Relaxed structures: SnGeO4

A uniaxial stress strained SnGeO4 along [100]. Positive strain is tensile. Indices refer to the conventional cell of the ordered crystal (Pmn21). The atoms and the rest of the lattice relaxed, so that the only stress is the imposed one.

SnGeO4 (Pmn21), +1.5% uniaxial strain along [100], relaxed in PBEsol (VASP):
{"group": "Pmn2_1", "cell": {"a": 3.112, "b": 9.185, "c": 4.551}, "sites": [["Ge", "2a", 0, 0.1143, 0.9982], ["O", "2a", 0, 0.2619, 0.7137], ["O", "2a", 0, 0.4675, 0.3053], ["O", "2a", 0, 0.7945, 0.679], ["O", "2a", 0, 0.9759, 0.3004], ["Sn", "2a", 0, 0.6365, 0.0035]]}

SnGeO4 (Pmn21), +3% uniaxial strain along [100], relaxed in PBEsol (VASP):
{"group": "Pmn2_1", "cell": {"a": 3.158, "b": 9.132, "c": 4.531}, "sites": [["Ge", "2a", 0, 0.1145, 0.9976], ["O", "2a", 0, 0.2619, 0.7129], ["O", "2a", 0, 0.4681, 0.3089], ["O", "2a", 0, 0.794, 0.6778], ["O", "2a", 0, 0.9759, 0.2987], ["Sn", "2a", 0, 0.6364, 0.004]]}

SnGeO4 (Pmn21), +4.5% uniaxial strain along [100], relaxed in PBEsol (VASP):
{"group": "Pmn2_1", "cell": {"a": 3.204, "b": 9.086, "c": 4.51}, "sites": [["Ge", "2a", 0, 0.1147, 0.9973], ["O", "2a", 0, 0.2621, 0.7127], ["O", "2a", 0, 0.4682, 0.3114], ["O", "2a", 0, 0.7937, 0.6773], ["O", "2a", 0, 0.9757, 0.2968], ["Sn", "2a", 0, 0.6363, 0.0046]]}

SnGeO4 (Pmn21), +4.5% uniaxial strain along [100], other dimensions held, relaxed in PBEsol (VASP):
{"group": "Pmn2_1", "cell": {"a": 3.204, "b": 9.231, "c": 4.576}, "sites": [["Ge", "2a", 0, 0.1147, 0.9974], ["O", "2a", 0, 0.2621, 0.7122], ["O", "2a", 0, 0.468, 0.3122], ["O", "2a", 0, 0.7939, 0.6768], ["O", "2a", 0, 0.9757, 0.297], ["Sn", "2a", 0, 0.6364, 0.0045]]}
